Magnetic moments of SrCrSbO4 (Pnma)

The starting structure is that of BaTlVO4 (Pnma), with V replaced by Cr, Tl replaced by Sb, and Ba replaced by Sr.

Method
VASP relaxed the atoms and the lattice in PBE+U, with PBE PAW potentials (O, Cr_pv, Sr_sv, Sb), a 520 eV cutoff, Gaussian smearing of 0.05 eV, U = 3.7 eV on Cr d and 3×4×2 k-points along the computed cell's own vectors. r2SCAN was run once at that geometry, with no U, from the same starting spins. Its potential for Cr has the 3p shell in the core. The spins are collinear and spin–orbit coupling is left out, so no moment has an orbital part. An atom's moment is the part within a sphere round it, so the atoms' moments needn't add up to the cell's. In a test, such moments on V to Ni lay typically 0.2 to 0.4 μB from measured ordered moments. In a test, a search of spin orders like the one below ended with antiparallel spins for three in four known antiferromagnets, and with parallel ones for seven in eight ferromagnets.

Computing times, on virtual CPUs of a shared Intel Xeon server
Method | k-points | Work | Runs | Total CPU time
PBE+U (VASP) | 3×4×2 | 1 cell of 28 atoms, relaxed | 4 | 3.5 h
r2SCAN (VASP) | 3×4×2 | 1 cell of 28 atoms, fixed geometry | 1 | 97 min
A total includes any relaxation, mostly from another method's geometry, and further runs for band edges, spin states, other properties or references, whose cells and meshes can differ.

A machine-learned potential finds that the relaxed structure, once disturbed, distorts and gains about 29 meV per atom or more. The PBE+U formation energy is against the pure elements, each relaxed by the same method but with no U on Cr. It includes the fitted corrections of Wang et al. (2021) that the Materials Project uses: −0.687 eV for each O and −1.999 eV for each Cr. In a test on known compounds, such values lay typically 0.05 eV per atom from measured enthalpies, and over 0.18 in one case of ten. It doesn't show whether the crystal is stable against other compounds.

Results
Net spin moment of the 28-atom cell: PBE+U gives 12.00 μB, r2SCAN gives 12.00 μB
Formation energy: PBE+U gives −2.257 eV/atom
Volume: PBE+U gives 17.14 Å³ per atom

In PBE+U the state given has parallel spins, and a gap at the computed k-points. Its spins started with sizes of 4 μB on Cr. The crystal was first relaxed from a start with parallel spins, and two other patterns of signs were then tried at that geometry. The first state is the one given. The nearest other had antiparallel spins that cancel, and lay within 1 meV per atom of Cr of it, above or below. So small a difference leaves the true order open. The relaxation kept the symmetry of the atoms and their starting spins. Any distortions of under 0.02 Å were then averaged out.

Structure
The crystal is orthorhombic, Pnma (No. 62), with a = 7.201 Å, b = 6.376 Å, c = 10.452 Å. These and the sites are of the conventional cell, and the computed one has 28 atoms.

Element | Site | Position | Spin moment in PBE+U (μB) | Spin moment in r2SCAN (μB)
O | 4c | 0.2108, 1/4, 0.5944 | −0.03 | 0.00
O | 4c | 0.0432, 1/4, 0.1111 | −0.02 | 0.00
O | 8d | 0.2397, 0.5473, 0.3900 | −0.01 | 0.00
Cr | 4c | 0.2840, 1/4, 0.4263 | 2.88 | 2.78
Sr | 4c | 0.0096, 3/4, 0.2292 | 0.00 | 0.00
Sb | 4c | 0.2950, 1/4, 0.0352 | 0.02 | 0.03